Relaxed structures: Fe2O3

Films of Fe2O3 with (0001) faces were cut to different thicknesses. Each has the bulk's composition, and bare surfaces. The in-plane lattice was held at the bulk's, and all atoms relaxed.

The (0001) surface of Fe2O3 (R-3c), 4.4 Å film, spin-polarized, relaxed in PBE (doubtful):
10
Lattice="4.7726 0 0 -2.3863 4.1332 0 0 0 17.1116" pbc="T T F"
Fe 2.386 1.378 6.94
O 0.675 1.378 7.432
O -1.53 2.86 7.432
O 0.855 4.028 7.432
Fe 0 0 8.555
Fe 0 2.755 8.557
O -0.675 1.377 9.68
O 1.531 2.86 9.68
O -0.856 4.029 9.68
Fe 2.386 1.378 10.172

The (0001) surface of Fe2O3 (R-3c), 8.9 Å film, spin-polarized, relaxed in PBE:
20
Lattice="4.7726 0 0 -2.3863 4.1332 0 0 0 21.5469" pbc="T T F"
Fe 2.386 1.378 6.841
O 0.626 1.361 7.268
O -1.52 2.911 7.268
O 0.895 3.994 7.268
Fe 0 2.755 8.337
Fe 0 0 8.424
O -0.726 1.413 9.507
O 1.526 2.798 9.507
O -0.8 4.055 9.507
Fe 2.386 1.378 10.546
Fe 0 2.755 11.001
O 3.186 0.078 12.04
O 0.861 1.335 12.04
O 3.112 2.72 12.04
Fe 0 0 13.123
Fe 2.386 1.378 13.21
O 1.491 0.139 14.279
O 3.907 1.222 14.279
O 1.761 2.772 14.279
Fe 0 2.755 14.706
